Relaxed structures: SrRuNiSi2

In SrRuNiSi2, one Ni atom in 5 was replaced by Cu or Pd. All runs used one cell of 25 atoms, in which the atoms and the lattice relaxed.

SrRuNiSi2 (I-4m2), relaxed in HSE06:
{"group": "I-4m2", "cell": {"a": 4.006, "c": 10.78}, "sites": [["Ni", "2c", 0, 0.5, 0.25], ["Ru", "2d", 0, 0.5, 0.75], ["Si", "4e", 0, 0, 0.3595], ["Sr", "2a", 0, 0, 0]]}

SrRuNiSi2 (I-4m2), relaxed in HSE12s:
{"group": "I-4m2", "cell": {"a": 4.002, "c": 10.763}, "sites": [["Ni", "2c", 0, 0.5, 0.25], ["Ru", "2d", 0, 0.5, 0.75], ["Si", "4e", 0, 0, 0.3583], ["Sr", "2a", 0, 0, 0]]}

Cu substituting for Ni in SrRuNiSi2 (I-4m2), 1 in 5, relaxed in r2SCAN:
{"group": "I-4", "cell": {"a": 8.976, "c": 10.876}, "sites": [["Cu", "2a", 0, 0, 0], ["Ni", "8g", 0.0993, 0.7004, 0.5009], ["Ru", "2b", 0, 0, 0.5], ["Ru", "8g", 0.0998, 0.7025, 0.9994], ["Si", "4f", 0, 0.5, 0.1068], ["Si", "8g", 0.1007, 0.2, 0.6106], ["Si", "8g", 0.1027, 0.2058, 0.8851], ["Sr", "2d", 0, 0.5, 0.75], ["Sr", "8g", 0.0984, 0.2013, 0.2501]]}

Cu substituting for Ni in SrRuNiSi2 (I-4m2), 1 in 5, relaxed in PBEsol:
{"group": "I-4", "cell": {"a": 8.945, "c": 10.549}, "sites": [["Cu", "2a", 0, 0, 0], ["Ni", "8g", 0.0994, 0.7002, 0.5006], ["Ru", "2b", 0, 0, 0.5], ["Ru", "8g", 0.0996, 0.7026, 0.9997], ["Si", "4f", 0, 0.5, 0.1125], ["Si", "8g", 0.1006, 0.2005, 0.6155], ["Si", "8g", 0.1026, 0.2058, 0.8799], ["Sr", "2d", 0, 0.5, 0.75], ["Sr", "8g", 0.0985, 0.201, 0.2503]]}

Cu substituting for Ni in SrRuNiSi2 (I-4m2), 1 in 5, relaxed in HSE06:
{"group": "I-4", "cell": {"a": 8.945, "c": 10.828}, "sites": [["Cu", "2a", 0, 0, 0], ["Ni", "8g", 0.0991, 0.7003, 0.5008], ["Ru", "2b", 0, 0, 0.5], ["Ru", "8g", 0.1, 0.7026, 0.9995], ["Si", "4f", 0, 0.5, 0.1063], ["Si", "8g", 0.1007, 0.2001, 0.6106], ["Si", "8g", 0.1029, 0.2067, 0.8845], ["Sr", "2d", 0, 0.5, 0.75], ["Sr", "8g", 0.0982, 0.2014, 0.2502]]}

Pd substituting for Ni in SrRuNiSi2 (I-4m2), 1 in 5, relaxed in r2SCAN:
{"group": "I-4", "cell": {"a": 9.043, "c": 10.772}, "sites": [["Ni", "8g", 0.0983, 0.7008, 0.4987], ["Pd", "2a", 0, 0, 0], ["Ru", "2b", 0, 0, 0.5], ["Ru", "8g", 0.1007, 0.6977, 0.0006], ["Si", "4f", 0, 0.5, 0.1124], ["Si", "8g", 0.1, 0.1999, 0.6104], ["Si", "8g", 0.104, 0.2083, 0.8887], ["Sr", "2d", 0, 0.5, 0.75], ["Sr", "8g", 0.0992, 0.1991, 0.2492]]}

Pd substituting for Ni in SrRuNiSi2 (I-4m2), 1 in 5, relaxed in PBEsol:
{"group": "I-4", "cell": {"a": 9.009, "c": 10.466}, "sites": [["Ni", "8g", 0.0985, 0.7009, 0.499], ["Pd", "2a", 0, 0, 0], ["Ru", "2b", 0, 0, 0.5], ["Ru", "8g", 0.1007, 0.6981, 0.0004], ["Si", "4f", 0, 0.5, 0.1164], ["Si", "8g", 0.1, 0.2, 0.6154], ["Si", "8g", 0.1038, 0.2079, 0.8835], ["Sr", "2d", 0, 0.5, 0.75], ["Sr", "8g", 0.0991, 0.1994, 0.2494]]}

Pd substituting for Ni in SrRuNiSi2 (I-4m2), 1 in 5, relaxed in HSE06:
{"group": "I-4", "cell": {"a": 9.016, "c": 10.724}, "sites": [["Ni", "8g", 0.0986, 0.7009, 0.4989], ["Pd", "2a", 0, 0, 0], ["Ru", "2b", 0, 0, 0.5], ["Ru", "8g", 0.1008, 0.6978, 0.0004], ["Si", "4f", 0, 0.5, 0.111], ["Si", "8g", 0.0998, 0.1999, 0.6101], ["Si", "8g", 0.1038, 0.2078, 0.8889], ["Sr", "2d", 0, 0.5, 0.75], ["Sr", "8g", 0.0992, 0.1995, 0.2494]]}

Pd substituting for Ni in SrRuNiSi2 (I-4m2), 1 in 5, relaxed in HSE12s:
{"group": "I-4", "cell": {"a": 9.005, "c": 10.705}, "sites": [["Ni", "8g", 0.0987, 0.701, 0.499], ["Pd", "2a", 0, 0, 0], ["Ru", "2b", 0, 0, 0.5], ["Ru", "8g", 0.1009, 0.6979, 0.0003], ["Si", "4f", 0, 0.5, 0.1095], ["Si", "8g", 0.0998, 0.1998, 0.6092], ["Si", "8g", 0.1036, 0.2077, 0.8896], ["Sr", "2d", 0, 0.5, 0.75], ["Sr", "8g", 0.0991, 0.1997, 0.2494]]}
